Relaxed structures: Ba2ScNbO6

Biaxial strain was applied to Ba2ScNbO6 in the (010) plane. Positive strain is tensile. Indices refer to the conventional cell of the ordered crystal (Amm2). On the cubic axes of the simpler crystal in which Sc and Nb aren't told apart, (010) is of the type {110}. The atoms and the rest of the lattice relaxed, so that the only stress is the imposed one.

Ba2ScNbO6 (Amm2), relaxed in PBEsol (VASP):
{"group": "Amm2", "cell": {"a": 8.207, "b": 5.812, "c": 5.828}, "sites": [["Ba", "4c", 0.2294, 0, 0.0033], ["Nb", "2b", 0.5, 0, 0.5215], ["O", "4c", 0.2655, 0, 0.4834], ["O", "4d", 0, 0.249, 0.7453], ["O", "4e", 0.5, 0.2467, 0.7393], ["Sc", "2a", 0, 0, 0.4958]]}

Ba2ScNbO6 (Amm2), -1.5% biaxial strain in the (010) plane, relaxed in PBEsol (VASP):
{"group": "Amm2", "cell": {"a": 8.084, "b": 5.865, "c": 5.741}, "sites": [["Ba", "4c", 0.2299, 0, 0.0018], ["Nb", "2b", 0.5, 0, 0.5212], ["O", "4c", 0.264, 0, 0.4826], ["O", "4d", 0, 0.2486, 0.7452], ["O", "4e", 0.5, 0.2459, 0.742], ["Sc", "2a", 0, 0, 0.4954]]}

Ba2ScNbO6 (Amm2), -3% biaxial strain in the (010) plane, relaxed in PBEsol (VASP):
{"group": "Amm2", "cell": {"a": 7.961, "b": 5.923, "c": 5.653}, "sites": [["Ba", "4c", 0.2303, 0, 0.0009], ["Nb", "2b", 0.5, 0, 0.5219], ["O", "4c", 0.2626, 0, 0.4807], ["O", "4d", 0, 0.2481, 0.7452], ["O", "4e", 0.5, 0.2449, 0.7445], ["Sc", "2a", 0, 0, 0.4953]]}

Ba2ScNbO6 (Amm2), -4.5% biaxial strain in the (010) plane, relaxed in PBEsol (VASP):
{"group": "Amm2", "cell": {"a": 7.838, "b": 5.987, "c": 5.566}, "sites": [["Ba", "4c", 0.2307, 0, 0.0002], ["Nb", "2b", 0.5, 0, 0.5237], ["O", "4c", 0.2616, 0, 0.4776], ["O", "4d", 0, 0.2475, 0.7454], ["O", "4e", 0.5, 0.2437, 0.7472], ["Sc", "2a", 0, 0, 0.4954]]}

Ba2ScNbO6 (Amm2), -4.5% biaxial strain in the (010) plane, other dimensions held, relaxed in PBEsol (VASP):
{"group": "Amm2", "cell": {"a": 7.838, "b": 5.812, "c": 5.566}, "sites": [["Ba", "4c", 0.2312, 0, 0.9995], ["Nb", "2b", 0.5, 0, 0.517], ["O", "4c", 0.2608, 0, 0.4825], ["O", "4d", 0, 0.2483, 0.7456], ["O", "4e", 0.5, 0.2484, 0.7459], ["Sc", "2a", 0, 0, 0.4955]]}
